Crystal record: Cd4MgS3Te2 (Cm)

This crystal was derived from Cd4HgS3Te2 (Cm; itself made from CdS by substitution) by replacing Hg by Mg.

Method
We optimised the atoms and lattice with plane-wave r2SCAN in VASP, keeping the symmetry. We then ran the hybrid HSE06 (VASP) on the result. For comparison we relaxed it with PBEsol (VASP) and the machine-learned potential MACE-MPA-0.

Computing times, on virtual CPUs of a shared Intel Xeon server
Method | k-points | One run
r2SCAN (VASP) | 6×6×6 | 3.9 min on 12 CPUs
PBEsol (VASP) | 6×6×6 | 4.2 min on 2 CPUs
HSE06 (VASP) | 3×3×3 | 2.5 min on 16 CPUs
MACE-MPA-0 | n/a | under 1 s on 1 CPU
One run is the wall time to compute the 10-atom cell from scratch, at fixed geometry with those k-points, plus any analysis of its bands, orbitals and charges, which differs between methods.

Spin-orbit coupling is left out of the properties listed below, though the crystal holds Te. The formation energy's elemental references include the S8 molecule.

Structure
data_Cd4MgS3Te2
_symmetry_space_group_name_H-M 'Cm'
_symmetry_Int_Tables_number 8
_cell_length_a 14.356
_cell_length_b 4.34
_cell_length_c 10.598
_cell_angle_alpha 90
_cell_angle_beta 119.97
_cell_angle_gamma 90
loop_
_atom_site_label
_atom_site_fract_x
_atom_site_fract_y
_atom_site_fract_z
S1 0.4 0 0.8591
S2 0.6021 0 0.6432
S3 0.9955 0 0.2499
Cd1 0.9871 0 0.0018
Cd2 0.1989 0 0.7749
Cd3 0.4194 0 0.632
Cd4 0.5865 0 0.3914
Te1 0.8026 0 0.4565
Te2 0.1961 0 0.0396
Mg1 0.8118 0 0.2017

Mg has 1 S at 2.42 and 3 Te at 2.75 to 2.77 Å.

Stability
At 0 K, MACE-MPA-0 finds no imaginary vibration in a supercell of 80 atoms.

Properties
Property | r2SCAN | HSE06 | PBEsol | MACE-MPA-0
Band gap (eV) | 1.24 | 1.68 | 0.72 | n/a
Formation energy (eV/atom) | −0.796 | n/a | −0.605 | −0.660
Volume per atom (Å³) | 28.60 | n/a | 27.93 | 29.59
Bulk modulus (GPa) | n/a | n/a | n/a | 43
Harmonic-mean electron mass (m_e) | 0.149 | n/a | 0.108 | n/a

In r2SCAN the gap is direct; the valence edge is mainly Te p; the conduction edge is mainly Cd s and S s.